Relaxed structures: SiO2

A uniaxial stress strained SiO2 along [100]. Positive strain is tensile. The atoms and the rest of the lattice relaxed, so that the only stress is the imposed one.

SiO2 (I4/mmm), -1% uniaxial strain along [100], relaxed in r2SCAN (VASP):
{"group": "Immm", "cell": {"a": 5.232, "b": 8.852, "c": 9.012}, "sites": [["O", "4g", 0, 0.2221, 0], ["O", "4i", 0, 0, 0.1952], ["O", "8k", 0.25, 0.25, 0.25], ["Si", "8l", 0, 0.1802, 0.1738]]}

SiO2 (I4/mmm), -1% uniaxial strain along [100], relaxed in PBEsol (Quantum ESPRESSO):
{"group": "Immm", "cell": {"a": 5.254, "b": 8.888, "c": 9.047}, "sites": [["O", "4g", 0, 0.2233, 0], ["O", "4i", 0, 0, 0.1954], ["O", "8k", 0.25, 0.25, 0.25], ["Si", "8l", 0, 0.1802, 0.1736]]}

SiO2 (I4/mmm), -2% uniaxial strain along [100], relaxed in r2SCAN (VASP):
{"group": "Immm", "cell": {"a": 5.234, "b": 8.762, "c": 9.05}, "sites": [["O", "4g", 0, 0.2314, 0], ["O", "4i", 0, 0, 0.1859], ["O", "8k", 0.25, 0.25, 0.25], ["Si", "8l", 0, 0.1826, 0.1717]]}

SiO2 (I4/mmm), -2% uniaxial strain along [100], relaxed in PBEsol (Quantum ESPRESSO):
{"group": "Immm", "cell": {"a": 5.256, "b": 8.798, "c": 9.084}, "sites": [["O", "4g", 0, 0.2329, 0], ["O", "4i", 0, 0, 0.1857], ["O", "8k", 0.25, 0.25, 0.25], ["Si", "8l", 0, 0.1827, 0.1714]]}

SiO2 (I4/mmm), -3% uniaxial strain along [100], relaxed in r2SCAN (VASP):
{"group": "Immm", "cell": {"a": 5.238, "b": 8.673, "c": 9.076}, "sites": [["O", "4g", 0, 0.239, 0], ["O", "4i", 0, 0, 0.1787], ["O", "8k", 0.25, 0.25, 0.25], ["Si", "8l", 0, 0.1847, 0.17]]}

SiO2 (I4/mmm), -3% uniaxial strain along [100], relaxed in PBEsol (Quantum ESPRESSO):
{"group": "Immm", "cell": {"a": 5.259, "b": 8.708, "c": 9.108}, "sites": [["O", "4g", 0, 0.2406, 0], ["O", "4i", 0, 0, 0.1783], ["O", "8k", 0.25, 0.25, 0.25], ["Si", "8l", 0, 0.1848, 0.1697]]}

SiO2 (I4/mmm), -3% uniaxial strain along [100], other dimensions held, relaxed in r2SCAN (VASP):
{"group": "Immm", "cell": {"a": 5.233, "b": 8.673, "c": 8.941}, "sites": [["O", "4g", 0, 0.2406, 0], ["O", "4i", 0, 0, 0.1797], ["O", "8k", 0.25, 0.25, 0.25], ["Si", "8l", 0, 0.1843, 0.1708]]}

SiO2 (I4/mmm), -3% uniaxial strain along [100], other dimensions held, relaxed in PBEsol (Quantum ESPRESSO):
{"group": "Immm", "cell": {"a": 5.255, "b": 8.708, "c": 8.977}, "sites": [["O", "4g", 0, 0.2428, 0], ["O", "4i", 0, 0, 0.1785], ["O", "8k", 0.25, 0.25, 0.25], ["Si", "8l", 0, 0.1844, 0.1703]]}
